Relaxed structures: In3AlP3As

In In3AlP3As, every P atom was replaced by N or Sb. Each began in the structure of In3AlP3As, and the atoms and the lattice relaxed within its symmetry.

In3AlP3As (Pmmm), unstable to distortion according to a learned potential, relaxed in PBE (VASP):
{"group": "Pmmm", "cell": {"a": 3.85, "b": 5.517, "c": 7.832}, "sites": [["Al", "1f", 0.5, 0.5, 0], ["As", "1d", 0.5, 0, 0.5], ["In", "1h", 0.5, 0.5, 0.5], ["In", "2q", 0, 0, 0.2371], ["P", "1b", 0.5, 0, 0], ["P", "2r", 0, 0.5, 0.2177]]}

In3AlN3As (Pmmm), unstable to distortion according to a learned potential, relaxed in PBE (VASP):
{"group": "Pmmm", "cell": {"a": 3.267, "b": 5.014, "c": 7.416}, "sites": [["Al", "1f", 0.5, 0.5, 0], ["As", "1d", 0.5, 0, 0.5], ["In", "1h", 0.5, 0.5, 0.5], ["In", "2q", 0, 0, 0.2004], ["N", "1b", 0.5, 0, 0], ["N", "2r", 0, 0.5, 0.1752]]}
